Relaxed structures from a DFT study of SnO2 (P42/mnm) with Cl on 1.56% of the O sites (8.6×10²⁰ cm⁻³); periodic array of neutral dopants, at the undoped r2SCAN lattice

They can include metastable forms, forms that only their symmetry keeps from distorting, and reference structures, such as a clean host or a free molecule. Many lattices were held, and may come from another functional.

A doped cell (1 Cl, 63 O and 32 Sn atoms), relaxed in r2SCAN on the undoped crystal's lattice:
96
Lattice="9.5187 0 6.4018 0 9.5187 6.4018 -9.5187 0 6.4018" pbc="T T T"
O -0.985 0.851 1.585
Sn 0.008 0.008 3.193
Sn 4.764 0.002 3.205
O 1.487 1.487 3.185
O -1.431 3.288 3.186
Sn 0.002 4.764 3.205
O -0.916 0.93 4.793
O 3.829 0.919 4.808
O -5.649 0.993 4.786
Sn -2.377 2.381 4.793
Sn 2.361 2.361 4.842
O 0.919 3.829 4.808
O -0.954 5.666 4.796
Sn -4.751 0.019 6.402
Cl -8.12 1.399 6.402
O 1.437 1.437 6.402
O 6.218 1.44 6.402
O -3.297 1.463 6.402
O -6.192 3.327 6.402
O -1.471 3.311 6.402
O 3.307 3.307 6.402
Sn -4.752 4.767 6.402
Sn -0.012 4.756 6.402
O -3.341 6.177 6.402
O 1.44 6.218 6.402
O -1.611 7.908 6.402
Sn -0.259 9.26 6.402
O -0.916 0.93 8.01
O 3.829 0.919 7.995
O -5.649 0.993 8.018
Sn -2.377 2.381 8.011
Sn 2.361 2.361 7.962
Sn 7.143 2.376 7.995
O -3.856 3.825 8.027
O 0.919 3.829 7.995
O 5.726 3.858 7.979
O -5.694 5.663 8.027
O -0.954 5.666 8.008
O 3.858 5.726 7.979
Sn -2.446 7.073 8.046
Sn 2.376 7.143 7.995
O 0.85 8.534 7.987
Sn -6.961 2.558 8.155
O 3.367 3.367 9.45
Sn 0.008 0.008 9.61
Sn 4.764 0.002 9.599
O -3.307 1.461 9.613
O 1.487 1.487 9.619
O 6.211 1.461 9.593
O -1.431 3.288 9.617
Sn -4.722 4.797 9.642
Sn 0.002 4.764 9.599
Sn 4.797 4.797 9.564
O -8.057 6.211 9.613
O 1.461 6.211 9.593
O 6.215 6.215 9.552
O -1.463 8.056 9.596
O 3.288 8.087 9.588
O -3.304 6.215 9.653
O -6.152 3.367 9.755
Sn 2.558 2.558 11.05
O -0.985 0.851 11.218
Sn -2.375 2.376 11.21
O 5.663 3.825 11.178
O -3.793 3.858 11.226
O 0.993 3.87 11.188
O -5.661 5.726 11.226
O -0.915 5.681 11.207
O 3.825 5.663 11.178
Sn -7.143 7.143 11.21
Sn 2.381 7.141 11.194
Sn 7.073 7.073 11.16
Sn -2.357 7.161 11.219
O -3.837 8.604 11.207
O 0.93 8.603 11.195
O 5.666 8.565 11.198
O -1.391 3.267 12.804
Sn -4.748 4.771 12.804
Sn 0.019 4.768 12.804
O -3.286 6.233 12.804
O 1.463 6.222 12.804
O 3.311 8.048 12.804
O -6.252 8.128 12.804
O -1.44 8.079 12.804
Sn -0.003 9.515 12.804
Sn 4.756 9.507 12.804
O 0.993 3.87 14.419
O -0.915 5.681 14.4
Sn 2.381 7.141 14.413
Sn -2.357 7.161 14.388
O -3.837 8.604 14.4
O 0.93 8.603 14.412
O 5.666 8.565 14.41
O -1.463 8.056 16.011
O 3.288 8.087 16.019
O 0.851 8.534 17.62

A doped cell (1 Cl, 63 O and 32 Sn atoms), relaxed in r2SCAN on the undoped crystal's lattice:
96
Lattice="9.5187 0 6.4018 0 9.5187 6.4018 -9.5187 0 6.4018" pbc="T T T"
O -0.965 0.876 1.585
Sn -4.751 0.001 3.196
Sn 0.009 0.006 3.193
O 1.495 1.478 3.185
O -1.439 3.296 3.188
Sn 0.002 4.762 3.204
O -0.91 0.934 4.792
O 3.836 0.924 4.808
O -5.624 1.008 4.779
Sn -2.378 2.379 4.792
Sn 2.364 2.361 4.84
O 0.915 3.823 4.806
O -0.946 5.671 4.797
Sn -4.748 0.019 6.402
Cl -7.99 1.265 6.402
O 1.443 1.435 6.402
O 6.229 1.431 6.402
O -3.287 1.456 6.402
O -1.474 3.314 6.402
O 3.304 3.311 6.402
Sn -4.753 4.765 6.402
Sn -0.011 4.753 6.402
O -3.335 6.171 6.402
O 1.447 6.207 6.402
O -0.91 0.934 8.011
O 3.836 0.924 7.995
O -5.624 1.008 8.025
Sn -2.378 2.379 8.011
Sn 2.364 2.361 7.963
Sn 7.142 2.382 7.995
O -3.861 3.819 8.026
O 0.915 3.823 7.997
O 5.715 3.853 7.98
O -5.69 5.668 8.026
O -0.946 5.671 8.007
O 3.858 5.729 7.981
Sn -2.443 7.073 8.045
Sn 2.37 7.142 7.995
O 0.829 8.515 7.988
Sn -6.968 2.558 8.152
O 3.356 3.375 9.455
Sn -4.751 0.001 9.607
Sn 0.009 0.006 9.611
O -3.296 1.454 9.616
O 1.495 1.478 9.619
O 6.223 1.454 9.589
O -1.439 3.296 9.615
Sn -4.725 4.796 9.64
Sn 0.002 4.762 9.599
Sn 4.794 4.796 9.566
O -8.052 6.201 9.608
O 1.467 6.201 9.597
O 6.22 6.21 9.554
O -1.471 8.063 9.596
O 3.28 8.093 9.586
O -3.299 6.21 9.652
O -6.163 3.375 9.75
Sn 2.551 2.558 11.053
O -0.965 0.876 11.219
Sn -2.377 2.382 11.21
O 0.974 3.845 11.196
O 5.657 3.819 11.179
O -3.803 3.853 11.226
O -5.66 5.729 11.224
O -0.911 5.684 11.205
O 3.828 5.668 11.18
Sn -7.148 7.142 11.21
Sn 2.381 7.142 11.195
Sn 7.075 7.073 11.161
Sn -2.358 7.161 11.218
O -3.841 8.597 11.207
O 0.927 8.599 11.196
O 5.662 8.561 11.198
O -1.401 3.276 12.804
O 3.313 3.337 12.804
Sn -4.752 4.774 12.804
Sn 0.016 4.768 12.804
O -3.282 6.227 12.804
O 1.467 6.215 12.804
O 7.896 7.923 12.804
O -6.252 8.127 12.804
O -1.441 8.081 12.804
O 3.308 8.053 12.804
Sn 9.244 9.28 12.804
Sn -0.003 9.517 12.804
Sn 4.758 9.507 12.804
O 0.974 3.845 14.411
O -0.911 5.684 14.402
Sn 2.381 7.142 14.412
Sn -2.358 7.161 14.389
O -3.841 8.597 14.4
O 0.927 8.599 14.411
O 5.662 8.561 14.409
O -1.471 8.063 16.011
O 3.28 8.093 16.021
O 0.829 8.515 17.619
